Relaxed structures: CaMoO4

In CaMoO4, one Mo atom in 8 was replaced by Ti or Pb. All runs used one cell of 48 atoms, in which the atoms and the lattice relaxed.

Ti substituting for Mo in CaMoO4 (I41/a), 1 in 8, spin-polarized, relaxed in PBEsol:
{"group": "I-4", "cell": {"a": 7.356, "c": 22.614}, "sites": [["Ca", "4e", 0, 0, 0.2492], ["Ca", "4f", 0, 0.5, 0.0001], ["Ca", "8g", 0.245, 0.2513, 0.3758], ["Mo", "2a", 0, 0, 0], ["Mo", "2c", 0, 0.5, 0.25], ["Mo", "2d", 0, 0.5, 0.75], ["Mo", "8g", 0.2462, 0.2497, 0.6256], ["O", "8g", 0.0444, 0.2061, 0.4571], ["O", "8g", 0.0446, 0.6972, 0.2069], ["O", "8g", 0.0449, 0.6977, 0.7072], ["O", "8g", 0.0476, 0.1966, 0.957], ["O", "8g", 0.0488, 0.295, 0.583], ["O", "8g", 0.0519, 0.7945, 0.8324], ["O", "8g", 0.0525, 0.7963, 0.3311], ["O", "8g", 0.0581, 0.2949, 0.0817], ["Ti", "2b", 0, 0, 0.5]]}

Pb substituting for Mo in CaMoO4 (I41/a), 1 in 8, spin-polarized, relaxed in PBEsol:
48
Lattice="-5.255 -5.2103 -0.0178 5.2553 -5.2106 -0.0021 0.0172 -5.1887 11.285" pbc="T T T"
Mo -2.647 -7.741 0.029
O 1.302 -8.69 0.946
O -1.35 -6.942 0.978
O 1.379 -3.45 0.959
O -1.415 -1.93 1.014
O -3.981 -6.257 1.617
O -1.276 -4.157 1.657
O -1.367 -9.683 1.826
O 1.351 -6.003 1.871
Ca -0.011 -7.797 2.843
Mo 2.618 -5.214 2.842
Ca 0.037 -2.6 2.843
Pb -2.694 -5.215 2.853
O 3.438 -6.471 3.796
O 1.85 -3.909 3.785
O 1.57 -9.029 3.972
O -1.561 -6.521 3.96
O 0.869 -11.648 4.624
O -0.874 -9.159 4.682
O 0.891 -6.399 4.684
O -0.83 -3.921 4.662
Mo 0.061 -10.369 5.592
Ca -2.606 -7.786 5.641
Ca 2.63 -7.796 5.638
Mo -0.029 -5.199 5.622
O -1.178 -11.198 6.567
O 1.267 -9.6 6.644
O 1.216 -4.381 6.602
O -1.245 -5.983 6.655
O 1.316 -12.221 7.5
O -1.268 -8.582 7.489
O 3.971 -8.572 7.514
O 1.281 -7 7.491
Mo 0.014 -12.999 8.431
Ca -2.615 -10.413 8.391
Mo 0.007 -7.795 8.446
Ca 2.642 -10.386 8.483
O -0.743 -11.718 9.399
O 0.788 -9.068 9.409
O -4.462 -9.045 9.427
O -0.787 -6.546 9.438
O -1.86 -9.098 10.244
O 1.852 -6.539 10.257
O 1.876 -11.767 10.361
O 3.422 -8.983 10.363
Ca 0.036 -10.387 11.256
Mo -2.654 -7.898 11.272
Ca -0.005 -5.223 11.269
